Relaxed structures: ThZn4

In ThZn4, one Zn atom in 20 (4-fold site) was replaced by Mg or Al. All runs used one cell of 25 atoms, in which the atoms and the lattice relaxed.

ThZn4 (I4/mmm), relaxed in HSE06:
{"group": "I4/mmm", "cell": {"a": 4.286, "c": 10.344}, "sites": [["Th", "2a", 0, 0, 0], ["Zn", "4d", 0, 0.5, 0.25], ["Zn", "4e", 0, 0, 0.3822]]}

Mg substituting for Zn (4-fold site) in ThZn4 (I4/mmm), 1 in 20, relaxed in r2SCAN:
{"group": "I-4", "cell": {"a": 9.545, "c": 10.296}, "sites": [["Mg", "2c", 0, 0.5, 0.25], ["Th", "2a", 0, 0, 0], ["Th", "8g", 0.0993, 0.7018, 0.5126], ["Zn", "2d", 0, 0.5, 0.75], ["Zn", "4e", 0, 0, 0.3811], ["Zn", "8g", 0.0932, 0.2088, 0.2522], ["Zn", "8g", 0.101, 0.7028, 0.1057], ["Zn", "8g", 0.101, 0.7048, 0.871], ["Zn", "8g", 0.1064, 0.1926, 0.7505]]}

Mg substituting for Zn (4-fold site) in ThZn4 (I4/mmm), 1 in 20, relaxed in PBEsol:
{"group": "I-4", "cell": {"a": 9.465, "c": 10.207}, "sites": [["Mg", "2c", 0, 0.5, 0.25], ["Th", "2a", 0, 0, 0], ["Th", "8g", 0.0992, 0.7019, 0.5136], ["Zn", "2d", 0, 0.5, 0.75], ["Zn", "4e", 0, 0, 0.3816], ["Zn", "8g", 0.0925, 0.2093, 0.2523], ["Zn", "8g", 0.1006, 0.7056, 0.8702], ["Zn", "8g", 0.1007, 0.7021, 0.1041], ["Zn", "8g", 0.1078, 0.1918, 0.7504]]}

Mg substituting for Zn (4-fold site) in ThZn4 (I4/mmm), 1 in 20, relaxed in r2SCAN+SOC:
{"group": "I-4", "cell": {"a": 9.531, "c": 10.307}, "sites": [["Mg", "2c", 0, 0.5, 0.25], ["Th", "2a", 0, 0, 0], ["Th", "8g", 0.0993, 0.7018, 0.5119], ["Zn", "2d", 0, 0.5, 0.75], ["Zn", "4e", 0, 0, 0.3813], ["Zn", "8g", 0.0935, 0.2084, 0.2521], ["Zn", "8g", 0.101, 0.7046, 0.8716], ["Zn", "8g", 0.101, 0.703, 0.1058], ["Zn", "8g", 0.1061, 0.193, 0.7505]]}

Mg substituting for Zn (4-fold site) in ThZn4 (I4/mmm), 1 in 20, relaxed in HSE06:
{"group": "I-4", "cell": {"a": 9.598, "c": 10.456}, "sites": [["Mg", "2c", 0, 0.5, 0.25], ["Th", "2a", 0, 0, 0], ["Th", "8g", 0.0994, 0.7015, 0.5116], ["Zn", "2d", 0, 0.5, 0.75], ["Zn", "4e", 0, 0, 0.3825], ["Zn", "8g", 0.094, 0.2078, 0.2523], ["Zn", "8g", 0.1007, 0.7025, 0.1052], ["Zn", "8g", 0.1007, 0.7042, 0.8727], ["Zn", "8g", 0.1061, 0.193, 0.7506]]}

Al substituting for Zn (4-fold site) in ThZn4 (I4/mmm), 1 in 20, relaxed in r2SCAN:
{"group": "I-4", "cell": {"a": 9.492, "c": 10.287}, "sites": [["Al", "2c", 0, 0.5, 0.25], ["Th", "2a", 0, 0, 0], ["Th", "8g", 0.0998, 0.7005, 0.5054], ["Zn", "2d", 0, 0.5, 0.75], ["Zn", "4e", 0, 0, 0.3813], ["Zn", "8g", 0.0964, 0.2049, 0.2511], ["Zn", "8g", 0.1, 0.7003, 0.1124], ["Zn", "8g", 0.1003, 0.703, 0.8764], ["Zn", "8g", 0.104, 0.1965, 0.7501]]}

Al substituting for Zn (4-fold site) in ThZn4 (I4/mmm), 1 in 20, relaxed in PBEsol:
{"group": "I-4", "cell": {"a": 9.416, "c": 10.195}, "sites": [["Al", "2c", 0, 0.5, 0.25], ["Th", "2a", 0, 0, 0], ["Th", "8g", 0.0997, 0.7005, 0.5069], ["Zn", "2d", 0, 0.5, 0.75], ["Zn", "4e", 0, 0, 0.3817], ["Zn", "8g", 0.0954, 0.2059, 0.2514], ["Zn", "8g", 0.0998, 0.6996, 0.1106], ["Zn", "8g", 0.1003, 0.7039, 0.8753], ["Zn", "8g", 0.1052, 0.1954, 0.7503]]}

Al substituting for Zn (4-fold site) in ThZn4 (I4/mmm), 1 in 20, relaxed in r2SCAN+SOC:
{"group": "I-4", "cell": {"a": 9.476, "c": 10.303}, "sites": [["Al", "2c", 0, 0.5, 0.25], ["Th", "2a", 0, 0, 0], ["Th", "8g", 0.0998, 0.7004, 0.5048], ["Zn", "2d", 0, 0.5, 0.75], ["Zn", "4e", 0, 0, 0.3816], ["Zn", "8g", 0.0967, 0.2045, 0.251], ["Zn", "8g", 0.1002, 0.7005, 0.1126], ["Zn", "8g", 0.1003, 0.7027, 0.877], ["Zn", "8g", 0.1035, 0.1968, 0.7501]]}

Al substituting for Zn (4-fold site) in ThZn4 (I4/mmm), 1 in 20, relaxed in HSE06:
{"group": "I-4", "cell": {"a": 9.541, "c": 10.448}, "sites": [["Al", "2c", 0, 0.5, 0.25], ["Th", "2a", 0, 0, 0], ["Th", "8g", 0.0998, 0.7001, 0.5033], ["Zn", "2d", 0, 0.5, 0.75], ["Zn", "4e", 0, 0, 0.3827], ["Zn", "8g", 0.0976, 0.2033, 0.2508], ["Zn", "8g", 0.1003, 0.7021, 0.8792], ["Zn", "8g", 0.1003, 0.7007, 0.113], ["Zn", "8g", 0.1025, 0.1977, 0.75]]}
